Computed properties of ScInNb2O8 (P2)

The starting structure is that of InTaO4 (P2/c), with half of the In replaced by Sc and Ta replaced by Nb in one ordered arrangement.

VASP relaxed the cell in PBEsol, with PBE PAW potentials (O, Sc_sv, Nb_sv, In_d), a 520 eV cutoff, Gaussian smearing of 0.02 eV. A copy was also relaxed with the machine-learned potential MACE-MPA-0.

Computing times, on virtual CPUs of a shared server
Method | k-points | One run
PBEsol (VASP) | 5×4×5 | 4.7 min on 1 CPU
MACE-MPA-0 | n/a | under 1 s on 1 CPU
One run is the wall time to compute the 12-atom cell from scratch, at fixed geometry with those k-points, plus any analysis of its bands, orbitals and charges, which differs between methods.

The crystal is monoclinic (P2). Its primitive cell in extended XYZ format, in Å:
12
Lattice="-0.0899 0 -4.8355 0 5.7313 0 5.1084 0 -0.0004" pbc="T T T"
O 0.728 2.212 -1.263
O 4.29 2.212 -3.573
O 1.668 3.543 -3.569
O 3.351 3.543 -1.266
O 0.942 5.121 -1.054
O 4.076 5.121 -3.782
O 1.524 0.575 -3.796
O 3.495 0.575 -1.039
Sc -0.045 3.935 -2.418
Nb 0 1.03 0
Nb 2.554 4.688 0
In 2.509 1.831 -2.418

Sc has 6 O at 2.06 to 2.21 Å; Nb has 6 O at 1.88 to 2.17 Å; In has 6 O at 2.11 to 2.23 Å.

At 0 K, MACE-MPA-0 finds no imaginary vibration in a supercell of 48 atoms.

Property | Method and value
Band gap (eV) | PBEsol gives 3.26
Formation energy (eV/atom) | PBEsol gives −2.771, MACE-MPA-0 gives −2.760
Volume per atom (Å³) | PBEsol gives 11.80, MACE-MPA-0 gives 12.35
Bulk modulus (GPa) | MACE-MPA-0 gives 156
Harmonic-mean electron mass (m_e) | PBEsol gives 1.809

In PBEsol the gap is indirect; the valence edge is mainly O p.